Relaxed structures: RhPd4Zn5

In RhPd4Zn5, one Zn atom in 20 (site 1 of 3) was replaced by Al, Ga or Cd. All runs used one cell of 40 atoms, in which the atoms and the lattice relaxed.

Al substituting for Zn (site 1 of 3) in RhPd4Zn5 (P4/mmm), 1 in 20, relaxed in r2SCAN:
{"group": "I4/mmm", "cell": {"a": 6.11, "c": 29.538}, "sites": [["Al", "2b", 0, 0, 0.5], ["Pd", "16m", 0.248, 0.248, 0.4503], ["Pd", "16m", 0.2496, 0.2496, 0.1502], ["Rh", "8f", 0.25, 0.25, 0.25], ["Zn", "2a", 0, 0, 0], ["Zn", "4c", 0, 0.5, 0], ["Zn", "4e", 0, 0, 0.1007], ["Zn", "4e", 0, 0, 0.2023], ["Zn", "4e", 0, 0, 0.2979], ["Zn", "4e", 0, 0, 0.3986], ["Zn", "8g", 0, 0.5, 0.1008], ["Zn", "8g", 0, 0.5, 0.2022]]}

Al substituting for Zn (site 1 of 3) in RhPd4Zn5 (P4/mmm), 1 in 20, relaxed in PBEsol:
{"group": "I4/mmm", "cell": {"a": 6.085, "c": 29.351}, "sites": [["Al", "2b", 0, 0, 0.5], ["Pd", "16m", 0.2481, 0.2481, 0.4502], ["Pd", "16m", 0.2496, 0.2496, 0.1501], ["Rh", "8f", 0.25, 0.25, 0.25], ["Zn", "2a", 0, 0, 0], ["Zn", "4c", 0, 0.5, 0], ["Zn", "4e", 0, 0, 0.1006], ["Zn", "4e", 0, 0, 0.2021], ["Zn", "4e", 0, 0, 0.2981], ["Zn", "4e", 0, 0, 0.3987], ["Zn", "8g", 0, 0.5, 0.1007], ["Zn", "8g", 0, 0.5, 0.202]]}

Ga substituting for Zn (site 1 of 3) in RhPd4Zn5 (P4/mmm), 1 in 20, relaxed in r2SCAN:
{"group": "I4/mmm", "cell": {"a": 6.114, "c": 29.529}, "sites": [["Ga", "2b", 0, 0, 0.5], ["Pd", "16m", 0.2485, 0.2485, 0.4501], ["Pd", "16m", 0.2493, 0.2493, 0.1502], ["Rh", "8f", 0.25, 0.25, 0.25], ["Zn", "2a", 0, 0, 0], ["Zn", "4c", 0, 0.5, 0], ["Zn", "4e", 0, 0, 0.1004], ["Zn", "4e", 0, 0, 0.2023], ["Zn", "4e", 0, 0, 0.2979], ["Zn", "4e", 0, 0, 0.3982], ["Zn", "8g", 0, 0.5, 0.1008], ["Zn", "8g", 0, 0.5, 0.2022]]}

Ga substituting for Zn (site 1 of 3) in RhPd4Zn5 (P4/mmm), 1 in 20, relaxed in PBEsol:
{"group": "I4/mmm", "cell": {"a": 6.086, "c": 29.35}, "sites": [["Ga", "2b", 0, 0, 0.5], ["Pd", "16m", 0.2485, 0.2485, 0.4501], ["Pd", "16m", 0.2493, 0.2493, 0.1502], ["Rh", "8f", 0.25, 0.25, 0.25], ["Zn", "2a", 0, 0, 0], ["Zn", "4c", 0, 0.5, 0], ["Zn", "4e", 0, 0, 0.1003], ["Zn", "4e", 0, 0, 0.2021], ["Zn", "4e", 0, 0, 0.2981], ["Zn", "4e", 0, 0, 0.3983], ["Zn", "8g", 0, 0.5, 0.1007], ["Zn", "8g", 0, 0.5, 0.202]]}

Cd substituting for Zn (site 1 of 3) in RhPd4Zn5 (P4/mmm), 1 in 20, relaxed in r2SCAN:
{"group": "I4/mmm", "cell": {"a": 6.118, "c": 29.772}, "sites": [["Cd", "2b", 0, 0, 0.5], ["Pd", "16m", 0.243, 0.243, 0.0519], ["Pd", "16m", 0.2486, 0.2486, 0.3489], ["Rh", "8f", 0.25, 0.25, 0.25], ["Zn", "2a", 0, 0, 0], ["Zn", "4c", 0, 0.5, 0], ["Zn", "4e", 0, 0, 0.1036], ["Zn", "4e", 0, 0, 0.2024], ["Zn", "4e", 0, 0, 0.2972], ["Zn", "4e", 0, 0, 0.3991], ["Zn", "8g", 0, 0.5, 0.1018], ["Zn", "8g", 0, 0.5, 0.2025]]}

Cd substituting for Zn (site 1 of 3) in RhPd4Zn5 (P4/mmm), 1 in 20, relaxed in PBEsol:
{"group": "I4/mmm", "cell": {"a": 6.089, "c": 29.581}, "sites": [["Cd", "2b", 0, 0, 0.5], ["Pd", "16m", 0.243, 0.243, 0.0518], ["Pd", "16m", 0.2485, 0.2485, 0.349], ["Rh", "8f", 0.25, 0.25, 0.25], ["Zn", "2a", 0, 0, 0], ["Zn", "4c", 0, 0.5, 0], ["Zn", "4e", 0, 0, 0.1035], ["Zn", "4e", 0, 0, 0.2021], ["Zn", "4e", 0, 0, 0.2975], ["Zn", "4e", 0, 0, 0.3993], ["Zn", "8g", 0, 0.5, 0.1017], ["Zn", "8g", 0, 0.5, 0.2023]]}
